Relaxed structures: K2CdGeSe4

Films of K2CdGeSe4 with (100) faces were cut to different thicknesses. Each has the bulk's composition, and bare surfaces. Indices refer to the conventional cell of the ordered crystal (I-4). The in-plane lattice was held at the bulk's, and all atoms relaxed.

K2CdGeSe4 (I-4), relaxed in r2SCAN+rVV10:
{"group": "I-4", "cell": {"a": 7.553, "c": 8.359}, "sites": [["Cd", "2b", 0, 0, 0.5], ["Ge", "2c", 0, 0.5, 0.25], ["K", "2a", 0, 0, 0], ["K", "2d", 0, 0.5, 0.75], ["Se", "8g", 0.1633, 0.7152, 0.3925]]}

The (100) surface of K2CdGeSe4 (I-4), 3.8 Å film, relaxed in HSE06:
8
Lattice="7.5425 0 0 0 8.8178 0 0 0 16.2606" pbc="T T F"
Se 5.938 2.992 7.048
Se 1.624 0.121 7.06
Ge 0 1.552 8.13
Cd 3.771 1.698 8.13
K 0 5.764 8.13
K 3.771 6.805 8.13
Se 5.919 0.121 9.201
Se 1.604 2.992 9.212

The (100) surface of K2CdGeSe4 (I-4), 3.8 Å film, relaxed in PBEsol:
8
Lattice="7.5363 0 0 0 8.4381 0 0 0 16.2606" pbc="T T F"
Se 1.652 0.078 7.097
Se 5.892 2.983 7.09
Ge 0 1.536 8.13
Cd 3.768 1.588 8.13
K 0 5.707 8.13
K 3.768 6.144 8.13
Se 5.884 0.078 9.164
Se 1.644 2.983 9.171

The (100) surface of K2CdGeSe4 (I-4), 3.8 Å film, relaxed in r2SCAN:
8
Lattice="7.57 0 0 0 8.5857 0 0 0 16.2606" pbc="T T F"
Se 1.641 0.089 7.091
Se 5.94 3.004 7.078
Ge 0 1.551 8.13
Cd 3.785 1.624 8.13
K 0 5.781 8.13
K 3.785 6.323 8.13
Se 5.929 0.089 9.17
Se 1.63 3.004 9.182

The (100) surface of K2CdGeSe4 (I-4), 7.5 Å film, relaxed in HSE06:
16
Lattice="7.5425 0 0 0 8.8178 0 0 0 20.029" pbc="T T F"
Se 1.239 0.789 6.878
Se 6.724 3.998 6.941
K 7.021 7.028 8.018
K 3.657 4.101 8.094
Ge 7.351 2.191 8.172
Cd 3.031 0.46 8.729
Se 5.584 0.946 9.3
Se 2.5 6.94 9.934
Se 1.271 2.531 10.095
Se 5.73 5.355 10.729
Cd 0.74 4.869 11.3
Ge 3.963 6.6 11.857
K 0.115 8.509 11.935
K 4.293 2.619 12.011
Se 4.59 8.407 13.088
Se 2.532 5.198 13.151

The (100) surface of K2CdGeSe4 (I-4), 7.5 Å film, relaxed in PBEsol:
16
Lattice="7.5363 0 0 0 8.4381 0 0 0 20.029" pbc="T T F"
Se 1.269 0.745 6.829
Se 6.65 3.857 6.861
Ge 7.322 2.098 8.13
K 3.667 3.94 8.1
K 7.085 6.717 8.079
Cd 3.017 0.456 8.71
Se 5.552 0.884 9.313
Se 2.497 6.618 9.97
Se 1.271 2.399 10.059
Se 5.752 5.103 10.716
Cd 0.751 4.675 11.319
Ge 3.983 6.317 11.899
K 0.101 8.159 11.929
K 4.219 2.498 11.95
Se 2.499 4.964 13.2
Se 4.654 8.076 13.168

The (100) surface of K2CdGeSe4 (I-4), 7.5 Å film, relaxed in r2SCAN:
16
Lattice="7.57 0 0 0 8.5857 0 0 0 20.029" pbc="T T F"
Se 1.289 0.767 6.833
Se 6.757 3.917 6.904
Ge 7.4 2.131 8.142
K 3.685 3.992 8.066
K 7.107 6.848 8.06
Cd 3.058 0.447 8.712
Se 5.609 0.92 9.294
Se 2.487 6.734 9.948
Se 1.298 2.441 10.081
Se 5.746 5.213 10.735
Cd 0.727 4.74 11.317
Ge 3.955 6.424 11.887
K 4.248 2.555 11.969
K 0.1 8.285 11.963
Se 4.598 8.21 13.125
Se 2.496 5.06 13.196

The (100) surface of K2CdGeSe4 (I-4), 11.3 Å film, relaxed in HSE06:
24
Lattice="7.5425 0 0 0 8.8178 0 0 0 23.7974" pbc="T T F"
Se 6.672 3.989 6.742
Se 1.369 0.898 6.89
K 3.57 3.933 7.675
Ge 7.39 2.305 8.104
K 7.272 6.831 8.313
Cd 3.181 0.471 8.662
Se 5.698 0.919 9.184
Se 1.232 3.014 9.928
Se 2.334 7.578 10.447
Se 5.289 5.133 10.574
K 0 0.522 11.899
K 3.771 2.311 11.899
Cd 0 4.415 11.899
Ge 3.771 6.376 11.899
Se 2.253 5.133 13.223
Se 5.209 7.578 13.351
Se 6.311 3.014 13.869
Se 1.844 0.919 14.613
Cd 4.361 0.471 15.135
K 0.271 6.831 15.484
Ge 0.152 2.305 15.694
K 3.973 3.933 16.122
Se 6.173 0.898 16.908
Se 0.871 3.989 17.055

The (100) surface of K2CdGeSe4 (I-4), 11.3 Å film, relaxed in PBEsol:
24
Lattice="7.5363 0 0 0 8.4381 0 0 0 23.7974" pbc="T T F"
Se 6.631 3.853 6.695
Se 1.396 0.837 6.88
K 3.595 3.816 7.688
Ge 7.381 2.219 8.097
K 7.337 6.5 8.376
Cd 3.182 0.474 8.667
Se 5.689 0.842 9.21
Se 1.257 2.954 9.906
Se 2.306 7.282 10.485
Se 5.288 4.836 10.554
K 0 0.558 11.899
K 3.768 2.063 11.899
Cd 0 4.253 11.899
Ge 3.768 6.063 11.899
Se 2.249 4.836 13.243
Se 5.231 7.282 13.313
Se 6.279 2.954 13.892
Se 1.847 0.842 14.587
Cd 4.354 0.474 15.13
K 0.2 6.5 15.421
Ge 0.156 2.219 15.7
K 3.942 3.816 16.109
Se 6.141 0.837 16.918
Se 0.905 3.853 17.102

The (100) surface of K2CdGeSe4 (I-4), 11.3 Å film, relaxed in r2SCAN:
24
Lattice="7.57 0 0 0 8.5857 0 0 0 23.7974" pbc="T T F"
Se 6.687 3.888 6.689
Se 1.396 0.847 6.873
K 3.594 3.867 7.647
Ge 7.43 2.25 8.083
K 7.36 6.611 8.356
Cd 3.213 0.466 8.646
Se 5.73 0.873 9.184
Se 1.253 3 9.898
Se 2.333 7.412 10.481
Se 5.294 4.953 10.556
K 0 0.566 11.899
K 3.785 2.137 11.899
Cd 0 4.338 11.899
Ge 3.785 6.187 11.899
Se 2.276 4.953 13.242
Se 5.237 7.412 13.316
Se 6.317 3 13.9
Se 1.84 0.873 14.613
Cd 4.357 0.466 15.152
K 0.21 6.611 15.441
Ge 0.14 2.25 15.714
K 3.976 3.867 16.151
Se 6.174 0.847 16.924
Se 0.883 3.888 17.109

The (100) surface of K2CdGeSe4 (I-4), 11.3 Å film, relaxed in r2SCAN+rVV10:
24
Lattice="7.5528 0 0 0 8.3591 0 0 0 23.7974" pbc="T T F"
Se 6.642 3.78 6.661
Se 1.419 0.804 6.871
K 3.563 3.839 7.617
Ge 7.418 2.185 8.082
K 7.4 6.385 8.398
Cd 3.232 0.461 8.644
Se 5.741 0.807 9.202
Se 1.264 2.98 9.874
Se 5.27 4.782 10.541
Se 2.314 7.239 10.511
K 0 0.602 11.899
K 3.776 2.009 11.899
Cd 0 4.269 11.899
Ge 3.776 6.007 11.899
Se 2.283 4.782 13.257
Se 5.238 7.239 13.287
Se 6.288 2.98 13.923
Se 1.811 0.807 14.595
Cd 4.321 0.461 15.154
K 0.153 6.385 15.399
Ge 0.135 2.185 15.716
K 3.99 3.839 16.18
Se 6.134 0.804 16.926
Se 0.911 3.78 17.137
